Computed properties of NbWIr6 (P-3m1)

NbWIr6 was built from WIr3 (P63/mmc) by making a 2 + 2 superlattice of W and Nb (0001) planes.

VASP relaxed the cell in r2SCAN, with PBE PAW potentials (Nb_sv, W_sv, Ir), a 450 eV cutoff, Gaussian smearing of 0.1 eV. A copy was also relaxed with the machine-learned potential MACE-MPA-0.

Computing times, on virtual CPUs of a shared Intel Xeon server
Method | k-points | One run
r2SCAN (VASP) | 7×7×4 | 4.3 min on 4 CPUs
mTASK (VASP) | 7×7×4 | 6 min on 2 CPUs
rSCAN (VASP) | 7×7×4 | 8.1 min on 2 CPUs
MACE-MPA-0 | n/a | under 1 s on 1 CPU
One run is the wall time to compute the 16-atom cell from scratch, at fixed geometry with those k-points, plus any analysis of its bands, orbitals and charges, which differs between methods.

The density of states is a broadened average over interpolated bands, and can be 20% or more from the value at the Fermi level itself.

Method | Formation energy (eV/atom) | Volume per atom (Å³) | Bulk modulus (GPa) | Density of states within 0.4 eV of E_F (states/eV per atom)
r2SCAN | −0.535 | 14.69 | n/a | 0.46
MACE-MPA-0 | −0.439 | 14.88 | 390 | n/a

It has no band gap in r2SCAN, and the states at the Fermi level are mainly Ir d.

At 0 K, MACE-MPA-0 finds no imaginary vibration in a supercell of 64 atoms.

The crystal is trigonal (P-3m1). Its primitive cell in fractional coordinates:
a, b, c = 5.539, 5.539, 8.848 Å; α, β, γ = 90°, 90°, 120°
Nb 0.6667 0.3333 0.1266
Nb 0.3333 0.6667 0.3734
W 0.6667 0.3333 0.6232
W 0.3333 0.6667 0.8768
Ir 0.1649 0.3297 0.1229
Ir 0.1654 0.3308 0.627
Ir 0.8351 0.6703 0.3771
Ir 0.8346 0.6692 0.873
Ir 0.8351 0.1649 0.3771
Ir 0.8346 0.1654 0.873
Ir 0.1649 0.8351 0.1229
Ir 0.1654 0.8346 0.627
Ir 0.6703 0.8351 0.1229
Ir 0.6692 0.8346 0.627
Ir 0.3297 0.1649 0.3771
Ir 0.3308 0.1654 0.873